Relaxed structures: AlPN2

Biaxial strain was applied to a sheet of AlPN2 in its plane. Positive strain is tensile. Only the atoms relaxed in the strained cells.

A sheet of AlPN2, -0.8% biaxial strain in its plane, relaxed in PBE (GPAW):
8
Lattice="5.1529 0 0 0 2.8897 0 0 0 16.5087" pbc="T T F"
N 3.068 0 6.436
N 0.737 1.445 6.516
Al 4.883 0 6.97
P 2.28 1.445 7.074
P 4.864 0 9.435
Al 2.261 1.445 9.539
N 1.254 0 9.992
N 4.076 1.445 10.072

A sheet of AlPN2, +0.8% biaxial strain in its plane, relaxed in PBE (GPAW):
8
Lattice="5.236 0 0 0 2.9363 0 0 0 16.5087" pbc="T T F"
N 3.114 0 6.475
N 0.75 1.468 6.535
Al 4.967 0 6.956
P 2.306 1.468 7.094
P 4.954 0 9.415
Al 2.292 1.468 9.552
N 1.273 0 9.973
N 4.146 1.468 10.034

A sheet of AlPN2, +1.6% biaxial strain in its plane, relaxed in PBE (GPAW):
8
Lattice="5.2775 0 0 0 2.9596 0 0 0 16.5087" pbc="T T F"
N 3.137 0 6.492
N 0.756 1.48 6.546
Al 5.009 0 6.952
P 2.319 1.48 7.102
P 4.998 0 9.407
Al 2.308 1.48 9.556
N 1.283 0 9.963
N 4.18 1.48 10.017
